Orthorhombic CoNi4Si5 from first principles

CoNi4Si5 was derived from CoNi4Al5 (Cmmm; itself made from NiAl by substitution) by replacing Al by Si.

The geometry is from PBEsol (VASP, 450 eV cutoff) under symmetry constraints. Values from the machine-learned potential MACE-MPA-0 follow a separate relaxation.

Computing times, on virtual CPUs of a shared Intel Xeon server
Method | k-points | One run
PBEsol (VASP) | 11×8×8 | 2.2 min on 4 CPUs
SCAN (VASP) | 11×8×8 | 9.4 min on 6 CPUs
MACE-MPA-0 | n/a | under 1 s on 1 CPU
One run is the wall time to compute the 10-atom cell from scratch, at fixed geometry with those k-points, plus any analysis of its bands, orbitals and charges, which differs between methods.

The properties listed below are for a state with no moment on Co or Ni. The density of states is a broadened average over interpolated bands, and can be 20% or more from the value at the Fermi level itself.

The crystal is orthorhombic (Cmmm). Its primitive cell in POSCAR format:
CoNi4Si5
1.0
0 0 -2.7743
-3.9493 0 0
-1.9746 9.9094 0
Si Co Ni
5 1 4
Direct
0.5 0.5 0
0.5 0.9024 0.1952
0.5 0.3008 0.3984
0.5 0.6992 0.6016
0.5 0.0976 0.8048
0 0 0
0 0.3992 0.2017
0 0.7996 0.4008
0 0.2004 0.5992
0 0.6008 0.7983

Property | Method and value
Formation energy (eV/atom) | PBEsol gives −0.426, MACE-MPA-0 gives −0.308
Volume per atom (Å³) | PBEsol gives 10.86, MACE-MPA-0 gives 10.98
Density of states within 0.4 eV of E_F (states/eV per atom) | PBEsol gives 0.36

It has no band gap in PBEsol, and the states at the Fermi level are mainly Ni d and Co d.

At 0 K, MACE-MPA-0 finds it unstable, with imaginary vibration at the zone centre (down to 72i cm⁻¹).